Relaxed structures: NiB

In NiB, every Ni atom was replaced by Ir or Pt. Each began in the structure of NiB, and the atoms and the lattice relaxed within its symmetry.

IrB (Pnma), relaxed in TM (VASP):
{"group": "Pnma", "cell": {"a": 5.672, "b": 3.727, "c": 4.089}, "sites": [["B", "4c", 0.086, 0.25, 0.4491], ["Ir", "4c", 0.2218, 0.25, 0.9569]]}

PtB (Pnma), relaxed in PBEsol (our DFT code):
{"group": "Pnma", "cell": {"a": 5.912, "b": 3.036, "c": 5.063}, "sites": [["B", "4c", 0.0605, 0.25, 0.5881], ["Pt", "4c", 0.1963, 0.25, 0.9761]]}

PtB (Pnma), relaxed in TM (VASP):
{"group": "Pnma", "cell": {"a": 5.976, "b": 3.016, "c": 4.974}, "sites": [["B", "4c", 0.056, 0.25, 0.5888], ["Pt", "4c", 0.1941, 0.25, 0.9829]]}

PtB (Pnma), held on the lattice of NiB, relaxed in PBEsol (our DFT code):
{"group": "Pnma", "cell": {"a": 5.421, "b": 2.959, "c": 3.922}, "sites": [["B", "4c", 0.0374, 0.25, 0.6015], ["Pt", "4c", 0.1761, 0.25, 0.091]]}

PtB (Pnma), held on the lattice of NiB, relaxed in TM (VASP):
{"group": "Pnma", "cell": {"a": 5.429, "b": 2.943, "c": 3.939}, "sites": [["B", "4c", 0.0366, 0.25, 0.6042], ["Pt", "4c", 0.1757, 0.25, 0.0969]]}
